Crystal record: LiAlTe2 (R-3m)

The starting structure is that of CdO (Fm-3m), with Cd replaced by equal parts of Li and Al and O replaced by Te in one ordered arrangement.

Method
We optimised the atoms and lattice with plane-wave PBE in VASP, keeping the symmetry. We then ran r2SCAN (GPAW) on the result. For comparison we relaxed it with the machine-learned potential SevenNet-l3i5.

Computing times, on virtual CPUs of a shared server
Method | k-points | One run
PBE (VASP) | 10×10×10 | not given
r2SCAN (GPAW) | 10×10×10 | 3.4 min on 8 CPUs
SevenNet-l3i5 | n/a | under 1 s on 1 CPU
One run is the wall time to compute the 4-atom cell from scratch, at fixed geometry with those k-points, plus any analysis of its bands, orbitals and charges, which differs between methods.

Spin-orbit coupling is left out of the properties listed below, though the crystal holds Te.

Structure
{"space_group": "R-3m (No. 166, hexagonal axes)", "abc_angstrom": [4.04, 4.04, 20.973], "angles": [90, 90, 120], "sites": [["Li", "3b", 0, 0, 0.5], ["Al", "3a", 0, 0, 0], ["Te", "6c", 0, 0, 0.2575]]}

Li has 6 Te at 3.01 Å; Al has 6 Te at 2.82 Å.

Properties
Property | PBE | SevenNet-l3i5 | r2SCAN
Band gap (eV) | 0.12 | n/a | 0.47
Formation energy (eV/atom) | −0.604 | −0.599 | n/a
Volume per atom (Å³) | 24.70 | 24.92 | n/a
Bulk modulus (GPa) | 37 | 36 | n/a
Shear modulus (GPa) | 25 | 18 | n/a
Debye temperature from elasticity (K) | 255 | 218 | n/a
Highest TO phonon at Γ (cm⁻¹) | 329 | 253 | n/a

Experiment
A sample of this composition has been made, with a cell that fits I-42d (quoted by Benkhedim et al., 2022).

Stability
At 0 K, PBE finds no imaginary vibration at the zone centre, though SevenNet-l3i5 finds it unstable, with imaginary vibration in a supercell of 16 atoms (down to 26i cm⁻¹).